Crystal record: Pb2ScBiO6 (R-3)

This crystal was derived from Sr2ScBiO6 (R-3) by replacing Sr by Pb.

How was it computed?
We optimised the atoms and lattice with plane-wave PBEsol in VASP, keeping the symmetry. For comparison we relaxed it with the hybrid HSE06 (VASP).

Computing times, on virtual CPUs of a shared Intel Xeon server
Method | k-points | One run
PBEsol (VASP) | 5×5×5 | 2 min on 1 CPU
MVS (VASP) | 5×5×5 | 4.3 min on 1 CPU
RS-DDH (VASP) | 3×3×3 | 4.7 min on 12 CPUs
HSE06 (VASP) | 3×3×3 | 5.4 min on 16 CPUs
One run is the wall time to compute the 10-atom cell from scratch, at fixed geometry with those k-points, plus any analysis of its bands, orbitals and charges, which differs between methods. One run of RS-DDH (VASP) leaves out the run for its permittivity. Semilocal runs correct the energies, forces and stresses of HSE06 (VASP) for a coarse k-mesh, and a single run's time leaves them out.

A machine-learned potential finds that this structure, once disturbed, distorts and gains at least 8 meV per atom. Spin-orbit coupling is left out of the properties listed below, though the crystal holds Bi and Pb. The HSE06 k-mesh is coarse, which can put its gap about 0.05 eV off.

Where are the atoms?
The crystal is trigonal (R-3). Its primitive cell in JSON:
{"lattice_angstrom": [[2.9269, 1.6898, 4.7288], [-2.9269, 1.6898, 4.7288], [0.0, -3.3797, 4.7288]], "species": ["O", "O", "O", "O", "O", "O", "Sc", "Pb", "Pb", "Bi"], "fractional": [[0.2398, 0.6822, 0.8168], [0.7602, 0.3178, 0.1832], [0.8168, 0.2398, 0.6822], [0.1832, 0.7602, 0.3178], [0.6822, 0.8168, 0.2398], [0.3178, 0.1832, 0.7602], [0.5, 0.5, 0.5], [0.2417, 0.2417, 0.2417], [0.7583, 0.7583, 0.7583], [0.0, 0.0, 0.0]]}

What does the calculation predict?
Band gap (eV): PBEsol gives 1.31, HSE06 gives 2.83
Formation energy (eV/atom): PBEsol gives −1.700, HSE06 gives −1.624
Volume per atom (Å³): PBEsol gives 14.03, HSE06 gives 14.09
Harmonic-mean electron mass (m_e): PBEsol gives 0.537, HSE06 gives 0.537

In PBEsol the gap is nearly direct; the valence edge is mainly O p and Pb s; the conduction edge is mainly O p, Bi s and Sc d. In GPAW, PBEsol gives a band gap of 1.42 eV.

What is known of its stability?
At 0 K, PBEsol finds it unstable against strain.